Relaxed structures: Mo2VSe2Te4

One point defect at a time was put into Mo2VSe2Te4: Se vacancy (site 2 of 2); Se-on-Te antisite (site 1 of 4). The perfect cell has 36 atoms. Its lattice was held, and the atoms relaxed.

A neutral Se vacancy (site 2 of 2) in Mo2VSe2Te4 (P3m1), 36-atom cell, spin-polarized, relaxed in r2SCAN+rVV10:
{"group": "P3m1", "cell": {"a": 6.956, "c": 21.226}, "sites": [["Mo", "1a", 0, 0, 0.3136], ["Mo", "1b", "1/3", "2/3", 0.652], ["Mo", "3d", 0.3326, 0.1663, 0.6522], ["Mo", "3d", 0.5003, 0.0005, 0.3132], ["Se", "1a", 0, 0, 0.0143], ["Se", "3d", 0.0026, 0.5013, 0.0714], ["Se", "3d", 0.0028, 0.5014, 0.92], ["Te", "1a", 0, 0, 0.5662], ["Te", "1a", 0, 0, 0.7384], ["Te", "1b", "1/3", "2/3", 0.2277], ["Te", "1b", "1/3", "2/3", 0.3988], ["Te", "3d", 0.0001, 0.5, 0.7375], ["Te", "3d", 0.3324, 0.1662, 0.2275], ["Te", "3d", 0.3337, 0.1668, 0.3991], ["Te", "3d", 0.5001, 0.0002, 0.5664], ["V", "1b", "1/3", "2/3", 0.9954], ["V", "3d", 0.3892, 0.1946, 0.9955]]}

A neutral Se vacancy (site 2 of 2) in Mo2VSe2Te4 (P3m1), 36-atom cell, spin-polarized, relaxed in rVV10:
{"group": "P3m1", "cell": {"a": 7.055, "c": 21.189}, "sites": [["Mo", "1a", 0, 0, 0.3133], ["Mo", "1b", "1/3", "2/3", 0.6537], ["Mo", "3d", 0.3323, 0.1661, 0.6539], ["Mo", "3d", 0.5003, 0.0006, 0.3129], ["Se", "1a", 0, 0, 0.009], ["Se", "3d", 0.0034, 0.5017, 0.9174], ["Se", "3d", 0.0034, 0.5017, 0.0715], ["Te", "1a", 0, 0, 0.5662], ["Te", "1a", 0, 0, 0.7422], ["Te", "1b", "1/3", "2/3", 0.2258], ["Te", "1b", "1/3", "2/3", 0.4002], ["Te", "3d", 0.0001, 0.5001, 0.7409], ["Te", "3d", 0.3324, 0.1662, 0.2255], ["Te", "3d", 0.3337, 0.1668, 0.4005], ["Te", "3d", 0.5001, 0.0003, 0.5664], ["V", "1b", "1/3", "2/3", 0.9942], ["V", "3d", 0.3907, 0.1954, 0.9942]]}

A neutral Se-on-Te antisite (site 1 of 4) in Mo2VSe2Te4 (P3m1), 36-atom cell, spin-polarized, relaxed in r2SCAN+rVV10:
{"group": "P3m1", "cell": {"a": 6.956, "c": 21.226}, "sites": [["Mo", "1a", 0, 0, 0.3174], ["Mo", "1b", "1/3", "2/3", 0.6521], ["Mo", "3d", 0.0063, 0.5031, 0.3175], ["Mo", "3d", 0.3337, 0.1669, 0.6518], ["Se", "1a", 0, 0, 0.0736], ["Se", "1a", 0, 0, 0.9277], ["Se", "1b", "1/3", "2/3", 0.3927], ["Se", "3d", 0, 0.5, 0.9277], ["Se", "3d", 0.5001, 0.0001, 0.0736], ["Te", "1a", 0, 0, 0.5663], ["Te", "1a", 0, 0, 0.7375], ["Te", "1b", "1/3", "2/3", 0.2293], ["Te", "3d", 0.0009, 0.5004, 0.5661], ["Te", "3d", 0.3338, 0.1669, 0.4028], ["Te", "3d", 0.3344, 0.1672, 0.2322], ["Te", "3d", 0.5002, 0.0003, 0.7378], ["V", "1b", "1/3", "2/3", 0.0006], ["V", "3d", 0.3333, 0.1666, 0.0006]]}

A neutral Se-on-Te antisite (site 1 of 4) in Mo2VSe2Te4 (P3m1), 36-atom cell, spin-polarized, relaxed in rVV10:
{"group": "P3m1", "cell": {"a": 7.055, "c": 21.189}, "sites": [["Mo", "1a", 0, 0, 0.3174], ["Mo", "1b", "1/3", "2/3", 0.654], ["Mo", "3d", 0.0063, 0.5031, 0.3175], ["Mo", "3d", 0.3338, 0.1669, 0.6536], ["Se", "1a", 0, 0, 0.0732], ["Se", "1a", 0, 0, 0.9247], ["Se", "1b", "1/3", "2/3", 0.3943], ["Se", "3d", 0, 0.5, 0.9247], ["Se", "3d", 0.5001, 0.0001, 0.0731], ["Te", "1a", 0, 0, 0.5665], ["Te", "1a", 0, 0, 0.741], ["Te", "1b", "1/3", "2/3", 0.2276], ["Te", "3d", 0.001, 0.5005, 0.5662], ["Te", "3d", 0.3338, 0.1669, 0.4045], ["Te", "3d", 0.3343, 0.1672, 0.2305], ["Te", "3d", 0.5002, 0.0003, 0.7412], ["V", "1b", "1/3", "2/3", 0.9988], ["V", "3d", 0.3333, 0.1666, 0.9988]]}
